Relaxed structures: WMoS4

The amount of V in WMoS4 was varied, by putting it in place of one Mo atom in cells of 54 and 24 atoms. In each cell the atoms and the lattice relaxed.

V substituting for Mo in WMoS4 (P-6m2), 11.1% V, relaxed in PBE+D3(BJ):
{"group": "P-6m2", "cell": {"a": 9.465, "c": 12.008}, "sites": [["Mo", "1d", "1/3", "2/3", 0.5], ["Mo", "1f", "2/3", "1/3", 0.5], ["Mo", "6m", 0.3334, 0.0001, 0.5], ["S", "2g", 0, 0, 0.1309], ["S", "2h", "1/3", "2/3", 0.1309], ["S", "2i", "2/3", "1/3", 0.1309], ["S", "6n", 0.2171, 0.1085, 0.3728], ["S", "6n", 0.2221, 0.4441, 0.3704], ["S", "6n", 0.5556, 0.1113, 0.3702], ["S", "12o", 0.3333, 0.0001, 0.131], ["V", "1b", 0, 0, 0.5], ["W", "3j", 0.2222, 0.1111, 0], ["W", "3j", 0.2222, 0.4443, 0], ["W", "3j", 0.5555, 0.1111, 0]]}

V substituting for Mo in WMoS4 (P-6m2), 25% V, relaxed in PBE+D3(BJ):
{"group": "P-6m2", "cell": {"a": 6.315, "c": 11.936}, "sites": [["Mo", "3k", 0.0003, 0.5002, 0.5], ["S", "2g", 0, 0, 0.1316], ["S", "2h", "1/3", "2/3", 0.3699], ["S", "6n", 0.3265, 0.1632, 0.3727], ["S", "6n", 0.5001, 0.0002, 0.1317], ["V", "1b", 0, 0, 0.5], ["W", "1c", "1/3", "2/3", 0], ["W", "3j", 0.3333, 0.1667, 0]]}
